Relaxed structures: Ta4ZnC2P

In Ta4ZnC2P, one C atom in 8 was replaced by B, Si or Ge. All runs used one cell of 32 atoms, in which the atoms and the lattice relaxed.

Ta4ZnC2P (P-6m2), relaxed in PBEsol (GPAW):
{"group": "P-6m2", "cell": {"a": 3.191, "c": 12.405}, "sites": [["C", "2h", "1/3", "2/3", 0.2616], ["P", "1f", "2/3", "1/3", 0.5], ["Ta", "2g", 0, 0, 0.3609], ["Ta", "2i", "2/3", "1/3", 0.1712], ["Zn", "1a", 0, 0, 0]]}

B substituting for C in Ta4ZnC2P (P-6m2), 1 in 8, relaxed in r2SCAN (VASP):
{"group": "P3m1", "cell": {"a": 6.443, "c": 12.451}, "sites": [["B", "1a", 0, 0, 0.2627], ["C", "1a", 0, 0, 0.7379], ["C", "3d", 0.5, 0.0001, 0.7377], ["C", "3d", 0.5001, 0.0001, 0.2624], ["P", "1b", "1/3", "2/3", 0.5011], ["P", "3d", 0.3338, 0.1669, 0.5004], ["Ta", "1b", "1/3", "2/3", 0.1729], ["Ta", "1b", "1/3", "2/3", 0.8266], ["Ta", "1c", "2/3", "1/3", 0.3621], ["Ta", "1c", "2/3", "1/3", 0.6385], ["Ta", "3d", 0.1666, 0.3332, 0.6383], ["Ta", "3d", 0.1674, 0.3349, 0.3631], ["Ta", "3d", 0.3332, 0.1666, 0.8273], ["Ta", "3d", 0.3371, 0.1686, 0.171], ["Zn", "1c", "2/3", "1/3", 0.9985], ["Zn", "3d", 0.168, 0.336, 0.9996]]}

B substituting for C in Ta4ZnC2P (P-6m2), 1 in 8, relaxed in PBEsol (GPAW):
{"group": "P3m1", "cell": {"a": 6.399, "c": 12.409}, "sites": [["B", "1a", 0, 0, 0.2621], ["C", "1a", 0, 0, 0.7384], ["C", "3d", 0.5, 0.0001, 0.7383], ["C", "3d", 0.5001, 0.0002, 0.2619], ["P", "1b", "1/3", "2/3", 0.5012], ["P", "3d", 0.3337, 0.1669, 0.5003], ["Ta", "1b", "1/3", "2/3", 0.172], ["Ta", "1b", "1/3", "2/3", 0.8276], ["Ta", "1c", "2/3", "1/3", 0.3611], ["Ta", "1c", "2/3", "1/3", 0.6393], ["Ta", "3d", 0.1666, 0.3331, 0.6391], ["Ta", "3d", 0.1679, 0.3357, 0.3624], ["Ta", "3d", 0.3332, 0.1666, 0.8283], ["Ta", "3d", 0.3375, 0.1687, 0.1699], ["Zn", "1c", "2/3", "1/3", 0.9985], ["Zn", "3d", 0.1684, 0.3368, 0.9997]]}

Si substituting for C in Ta4ZnC2P (P-6m2), 1 in 8, relaxed in r2SCAN (VASP):
{"group": "P3m1", "cell": {"a": 6.53, "c": 12.421}, "sites": [["C", "1a", 0, 0, 0.7378], ["C", "3d", 0.0006, 0.5003, 0.2631], ["C", "3d", 0.5004, 0.0008, 0.7381], ["P", "1b", "1/3", "2/3", 0.5048], ["P", "3d", 0.3349, 0.1675, 0.5018], ["Si", "1a", 0, 0, 0.2559], ["Ta", "1b", "1/3", "2/3", 0.1739], ["Ta", "1b", "1/3", "2/3", 0.825], ["Ta", "1c", "2/3", "1/3", 0.3641], ["Ta", "1c", "2/3", "1/3", 0.6402], ["Ta", "3d", 0.1658, 0.3316, 0.64], ["Ta", "3d", 0.1748, 0.3496, 0.3673], ["Ta", "3d", 0.3322, 0.1661, 0.8271], ["Ta", "3d", 0.3639, 0.1819, 0.1662], ["Zn", "1c", "2/3", "1/3", 0.9904], ["Zn", "3d", 0.1716, 0.3431, 0.999]]}

Si substituting for C in Ta4ZnC2P (P-6m2), 1 in 8, relaxed in PBEsol (GPAW):
{"group": "P3m1", "cell": {"a": 6.485, "c": 12.375}, "sites": [["C", "1a", 0, 0, 0.7383], ["C", "3d", 0.0009, 0.5004, 0.2625], ["C", "3d", 0.5002, 0.0003, 0.7388], ["P", "1b", "1/3", "2/3", 0.5056], ["P", "3d", 0.3349, 0.1674, 0.5017], ["Si", "1a", 0, 0, 0.2557], ["Ta", "1b", "1/3", "2/3", 0.1723], ["Ta", "1b", "1/3", "2/3", 0.8268], ["Ta", "1c", "2/3", "1/3", 0.3629], ["Ta", "1c", "2/3", "1/3", 0.6408], ["Ta", "3d", 0.1659, 0.3317, 0.6408], ["Ta", "3d", 0.1755, 0.351, 0.3668], ["Ta", "3d", 0.3323, 0.1662, 0.8279], ["Ta", "3d", 0.3642, 0.1821, 0.1649], ["Zn", "1c", "2/3", "1/3", 0.9901], ["Zn", "3d", 0.1693, 0.3387, 0.9992]]}

Ge substituting for C in Ta4ZnC2P (P-6m2), 1 in 8, relaxed in r2SCAN (VASP):
{"group": "P3m1", "cell": {"a": 6.547, "c": 12.422}, "sites": [["C", "1a", 0, 0, 0.738], ["C", "3d", 0.0014, 0.5007, 0.2618], ["C", "3d", 0.5001, 0.0002, 0.7383], ["Ge", "1a", 0, 0, 0.2605], ["P", "1b", "1/3", "2/3", 0.5088], ["P", "3d", 0.3351, 0.1676, 0.5012], ["Ta", "1b", "1/3", "2/3", 0.1709], ["Ta", "1b", "1/3", "2/3", 0.8261], ["Ta", "1c", "2/3", "1/3", 0.3636], ["Ta", "1c", "2/3", "1/3", 0.6403], ["Ta", "3d", 0.1658, 0.3317, 0.6404], ["Ta", "3d", 0.1811, 0.3623, 0.3687], ["Ta", "3d", 0.3327, 0.1663, 0.8266], ["Ta", "3d", 0.3667, 0.1833, 0.1649], ["Zn", "1c", "2/3", "1/3", 0.9895], ["Zn", "3d", 0.1681, 0.3362, 0.9986]]}

Ge substituting for C in Ta4ZnC2P (P-6m2), 1 in 8, relaxed in PBEsol (GPAW):
{"group": "P3m1", "cell": {"a": 6.503, "c": 12.372}, "sites": [["C", "1a", 0, 0, 0.7388], ["C", "3d", 0.0014, 0.5007, 0.2616], ["C", "3d", 0.5001, 0.0002, 0.7389], ["Ge", "1a", 0, 0, 0.2592], ["P", "1b", "1/3", "2/3", 0.509], ["P", "3d", 0.3347, 0.1673, 0.5012], ["Ta", "1b", "1/3", "2/3", 0.1703], ["Ta", "1b", "1/3", "2/3", 0.8272], ["Ta", "1c", "2/3", "1/3", 0.3626], ["Ta", "1c", "2/3", "1/3", 0.6409], ["Ta", "3d", 0.1657, 0.3314, 0.6412], ["Ta", "3d", 0.1807, 0.3614, 0.3682], ["Ta", "3d", 0.3327, 0.1663, 0.8276], ["Ta", "3d", 0.3673, 0.1837, 0.1635], ["Zn", "1c", "2/3", "1/3", 0.9891], ["Zn", "3d", 0.1681, 0.3363, 0.9988]]}
